Pt4NiAl2Ge3 (Amm2)

This crystal was built from Pt4NiAl5 (Cmmm; itself made from PtAl by substitution) by replacing 60% of the Al by Co in an ordered pattern, then replacing Co by Ge.

PBEsol: plane-wave DFT (our DFT code), gave the structure
HSE06: hybrid DFT (our DFT code), at the PBEsol geometry
HISS: hybrid DFT (our DFT code), at the PBEsol geometry

Computing times, on virtual CPUs of a shared AMD EPYC server
Method | k-points | One run
PBEsol (our DFT code) | 8×8×8 | 2.1 min on 1 CPU
r2SCAN (VASP) | 8×8×8 | not given
HISS (our DFT code) | 8×8×8 | 1.8 min on 12 CPUs
HSE06 (our DFT code) | 8×8×8 | 1.9 min on 12 CPUs
PBEsol+DMFT (w2dynamics) | 12×8×8 | not given
One run is the wall time to compute the 10-atom cell from scratch, at fixed geometry with those k-points, plus any analysis of its bands, orbitals and charges, which differs between methods. DMFT's k-points and times are for primitive cells, which can have fewer atoms, and one run covers its bands and all the iterations of its loop.

The cell's proportions changed by 36% as it relaxed. A machine-learned potential finds that this structure, once disturbed, distorts and gains at least 99 meV per atom. The properties listed below are for a state with no moment on Ni. HSE06 tends to make a metal's bands too wide and its moments too large, so a GGA is often nearer to measurement. HISS tends to make a metal's bands too wide and its moments too large, so a GGA is often nearer to measurement. HISS is a doubly range-separated hybrid on PBE, with exact exchange only at middle range. The density of states is a broadened average over interpolated bands, and can be 20% or more from the value at the Fermi level itself.

data_Pt4NiAl2Ge3
_symmetry_space_group_name_H-M 'Amm2'
_symmetry_Int_Tables_number 38
_cell_length_a 3.114
_cell_length_b 4.363
_cell_length_c 21.415
_cell_angle_alpha 90
_cell_angle_beta 90
_cell_angle_gamma 90
loop_
_atom_site_label
_atom_site_fract_x
_atom_site_fract_y
_atom_site_fract_z
Al1 0 0 0.7014
Ge1 0 0 0.0909
Al2 0 0 0.5018
Ge2 0 0 0.9088
Ge3 0 0 0.2975
Ni1 0.5 0 0.0014
Pt1 0.5 0 0.5983
Pt2 0.5 0 0.4088
Pt3 0.5 0 0.8
Pt4 0.5 0 0.1911

Formation energy (eV/atom): PBEsol gives −0.416
Volume per atom (Å³): PBEsol gives 14.55
Density of states at E_F (states/eV per atom): PBEsol gives 0.39, HSE06 gives 0.28, HISS gives 0.26
Highest phonon at Γ (cm⁻¹): PBEsol gives 343

It has no band gap in PBEsol. It has none in HISS or HSE06 either. The machine-learned potential MACE-MPA-0 has no result, as it relaxes the crystal to another structure. Dynamical mean-field theory (PBEsol+DMFT in w2dynamics; U = 8.5 eV and J = 0.93 eV on Ni d) describes the paramagnet at 600 K. Such results depend on U and J. The paramagnet is a Fermi liquid. It has a mass enhancement of 1.0 and no large unscreened d moment.

At 0 K, PBEsol finds it unstable, with imaginary vibration at the zone centre (down to 46i cm⁻¹).